Relaxed structures: MnFe2Pd4Ni5

In MnFe2Pd4Ni5, every Ni atom was replaced by Co or Pt. Each began in the structure of MnFe2Pd4Ni5, and the atoms and the lattice relaxed within its symmetry.

MnFe2Pd4Co5 (Pmm2), spin-polarized, relaxed in PBEsol (VASP):
{"group": "Pmm2", "cell": {"a": 3.706, "b": 3.715, "c": 10.714}, "sites": [["Co", "1b", 0, 0.5, 0.5193], ["Co", "1b", 0, 0.5, 0.8241], ["Co", "1c", 0.5, 0, 0.519], ["Co", "1d", 0.5, 0.5, 0.6607], ["Co", "1d", 0.5, 0.5, 0.9868], ["Fe", "1a", 0, 0, 0.6615], ["Fe", "1a", 0, 0, 0.9878], ["Mn", "1a", 0, 0, 0.3507], ["Pd", "1b", 0, 0.5, 0.1591], ["Pd", "1c", 0.5, 0, 0.1583], ["Pd", "1c", 0.5, 0, 0.8245], ["Pd", "1d", 0.5, 0.5, 0.3482]]}

MnFe2Pd4Pt5 (Pmm2), spin-polarized, relaxed in PBEsol (VASP):
{"group": "Pmm2", "cell": {"a": 3.85, "b": 3.851, "c": 11.543}, "sites": [["Fe", "1a", 0, 0, 0.0015], ["Fe", "1a", 0, 0, 0.6662], ["Mn", "1a", 0, 0, 0.3326], ["Pd", "1b", 0, 0.5, 0.1637], ["Pd", "1c", 0.5, 0, 0.1642], ["Pd", "1c", 0.5, 0, 0.8339], ["Pd", "1d", 0.5, 0.5, 0.3321], ["Pt", "1b", 0, 0.5, 0.5024], ["Pt", "1b", 0, 0.5, 0.8339], ["Pt", "1c", 0.5, 0, 0.5018], ["Pt", "1d", 0.5, 0.5, 0.6684], ["Pt", "1d", 0.5, 0.5, 0.9994]]}

MnFe2Pd4Pt5 (Pmm2), held on the lattice of MnFe2Pd4Ni5, spin-polarized, relaxed in PBEsol (VASP):
{"group": "Pmm2", "cell": {"a": 3.683, "b": 3.69, "c": 10.836}, "sites": [["Fe", "1a", 0, 0, 0.333], ["Fe", "1a", 0, 0, 0.9974], ["Mn", "1a", 0, 0, 0.6694], ["Pd", "1b", 0, 0.5, 0.1653], ["Pd", "1b", 0, 0.5, 0.8339], ["Pd", "1c", 0.5, 0, 0.8341], ["Pd", "1d", 0.5, 0.5, 0.6695], ["Pt", "1b", 0, 0.5, 0.5009], ["Pt", "1c", 0.5, 0, 0.1653], ["Pt", "1c", 0.5, 0, 0.5007], ["Pt", "1d", 0.5, 0.5, 0.3321], ["Pt", "1d", 0.5, 0.5, 0.9985]]}
